Relaxed structures: MgPb2TeO6

Biaxial strain was applied to MgPb2TeO6 in the (001) plane. Positive strain is tensile. The atoms and the rest of the lattice relaxed, so that the only stress is the imposed one.

MgPb2TeO6 (Fm-3m), unstable to distortion according to a learned potential, relaxed in PBE (VASP):
{"group": "Fm-3m", "cell": {"a": 8.073}, "sites": [["Mg", "4a", 0, 0, 0], ["O", "24e", 0, 0, 0.2589], ["Pb", "8c", 0.25, 0.25, 0.25], ["Te", "4b", 0, 0, 0.5]]}

MgPb2TeO6 (Fm-3m), -0.5% biaxial strain in the (001) plane, relaxed in PBE (VASP):
{"group": "I4/mmm", "cell": {"a": 5.68, "c": 8.109}, "sites": [["Mg", "2a", 0, 0, 0], ["O", "4e", 0, 0, 0.2597], ["O", "8h", 0.2417, 0.2417, 0.5], ["Pb", "4d", 0, 0.5, 0.25], ["Te", "2b", 0, 0, 0.5]]}

MgPb2TeO6 (Fm-3m), +0.5% biaxial strain in the (001) plane, relaxed in PBE (VASP):
{"group": "I4/mmm", "cell": {"a": 5.737, "c": 8.039}, "sites": [["Mg", "2a", 0, 0, 0], ["O", "4e", 0, 0, 0.2582], ["O", "8h", 0.2404, 0.2404, 0.5], ["Pb", "4d", 0, 0.5, 0.25], ["Te", "2b", 0, 0, 0.5]]}

MgPb2TeO6 (Fm-3m), +1% biaxial strain in the (001) plane, relaxed in PBE (VASP):
{"group": "I4/mmm", "cell": {"a": 5.766, "c": 8.006}, "sites": [["Mg", "2a", 0, 0, 0], ["O", "4e", 0, 0, 0.2576], ["O", "8h", 0.2397, 0.2397, 0.5], ["Pb", "4d", 0, 0.5, 0.25], ["Te", "2b", 0, 0, 0.5]]}

MgPb2TeO6 (Fm-3m), +1% biaxial strain in the (001) plane, relaxed in r2SCAN (VASP):
{"group": "I4/mmm", "cell": {"a": 5.696, "c": 7.912}, "sites": [["Mg", "2a", 0, 0, 0], ["O", "4e", 0, 0, 0.2581], ["O", "8h", 0.2393, 0.2393, 0.5], ["Pb", "4d", 0, 0.5, 0.25], ["Te", "2b", 0, 0, 0.5]]}

MgPb2TeO6 (Fm-3m), +1% biaxial strain in the (001) plane, other dimensions held, relaxed in PBE (VASP):
{"group": "I4/mmm", "cell": {"a": 5.766, "c": 8.073}, "sites": [["Mg", "2a", 0, 0, 0], ["O", "4e", 0, 0, 0.2587], ["O", "8h", 0.2398, 0.2398, 0.5], ["Pb", "4d", 0, 0.5, 0.25], ["Te", "2b", 0, 0, 0.5]]}
